Monoclinic RuRhCo3 from first principles

The starting structure is that of Co (Fm-3m), with 1/5 of the Co replaced by Ru and 1/5 of the Co replaced by Rh in one ordered arrangement.

How was it computed?
We optimised the atoms and lattice with plane-wave r2SCAN in VASP, keeping the symmetry. For comparison we relaxed it with PBEsol (VASP) and the machine-learned potential PET-OMat-S.

Computing times, on virtual CPUs of a shared Intel Xeon server
Method | k-points | One run
r2SCAN (VASP) | 13×13×10 | not given
r2SCAN (GPAW) | 13×13×10 | 44 min on 8 CPUs
PBEsol (VASP) | 13×13×10 | not given
r2SCAN+rVV10 (VASP) | 13×13×10 | not given
PET-OMat-S | n/a | under 1 s on 1 CPU
One run is the wall time to compute the 5-atom cell from scratch, at fixed geometry with those k-points, plus any analysis of its bands, orbitals and charges, which differs between methods.

r2SCAN tends to overstate a metal's moments. Bulk RuRhCo3 was computed with parallel spins. At its relaxed geometry under PBEsol, one antiparallel start ends about 35 meV per magnetic atom higher, and no other order was tried. That test may not hold for r2SCAN, which finds much larger moments.

What does the calculation predict?
Property | Method and value
Formation energy (eV/atom) | r2SCAN gives 0.102, PBEsol gives 0.105, PET-OMat-S gives 0.118
Spin moment per atom (μB) | r2SCAN gives 1.58, PBEsol gives 0.60
Volume per atom (Å³) | r2SCAN gives 12.40, PBEsol gives 11.49, PET-OMat-S gives 11.97
Bulk modulus (GPa) | PET-OMat-S gives 109

It has no band gap in r2SCAN, and the states at the Fermi level are mainly Co d, Ru d and Rh d.

What is known of its stability?
At 0 K, PET-OMat-S finds no imaginary vibration in a supercell of 40 atoms. In r2SCAN it is unstable against its elements.

Where are the atoms?
The crystal is monoclinic (Cm). Its primitive cell in JSON:
{"lattice_angstrom": [[4.1386, -1.8221, 0.0103], [4.1386, 1.8221, 0.0103], [-4.1282, 0.0, 4.0994]], "species": ["Co", "Co", "Co", "Ru", "Rh"], "fractional": [[0.0014, 0.0014, 0.0009], [0.7966, 0.7966, 0.1923], [0.2023, 0.2023, 0.8064], [0.5955, 0.5955, 0.3952], [0.4042, 0.4042, 0.6053]]}